Crystal record: Ba3ZrRu2O9 (P4/mmm)

This crystal was derived from Pb3HfTi2O9 (P4/mmm; itself made from PbTiO3 by substitution) by replacing Hf by Zr, then replacing Pb by Ba, then replacing Ti by Ru.

How was it computed?
The geometry is from PBEsol (VASP, 520 eV cutoff) under symmetry constraints. Values from the machine-learned potential MACE-MPA-0 follow a separate relaxation.

Computing times, on virtual CPUs of a shared server
Method | k-points | One run
PBEsol (VASP) | 9×9×3 | 3.9 min on 12 CPUs
MACE-MPA-0 | n/a | under 1 s on 1 CPU
One run is the wall time to compute the 15-atom cell from scratch, at fixed geometry with those k-points, plus any analysis of its bands, orbitals and charges, which differs between methods.

The density of states is a broadened average over interpolated bands, and can be 20% or more from the value at the Fermi level itself. PBEsol often misses the gap of magnetic compounds like this one. Bulk Ba3ZrRu2O9 was computed with parallel spins. At its relaxed geometry under PBEsol, one antiparallel start ends about 30 meV per magnetic atom higher, and no other order was tried.

What does the calculation predict?
Property | PBEsol | MACE-MPA-0
Formation energy (eV/atom) | −2.397 | −2.361
Spin moment per atom (μB) | 0.25 | n/a
Volume per atom (Å³) | 13.31 | 14.14
Bulk modulus (GPa) | n/a | 156
Density of states within 0.4 eV of E_F (states/eV per atom) | 0.39 | n/a

It has no band gap in PBEsol, and the states at the Fermi level are mainly Ru d and O p.

What is known of its stability?
At 0 K, MACE-MPA-0 finds it unstable, with imaginary vibration in a supercell of 60 atoms (down to 78i cm⁻¹).

Where are the atoms?
Tetragonal, P4/mmm (No. 123), with a = 4.068 Å, c = 12.062 Å
O 4i (0, 1/2, 0.1635), 2h (1/2, 1/2, 0.3252), 1c (1/2, 1/2, 0), 2e (0, 1/2, 1/2)
Ru 2h (1/2, 1/2, 0.1623)
Zr 1d (1/2, 1/2, 1/2)
Ba 2g (0, 0, 0.3237), 1a (0, 0, 0)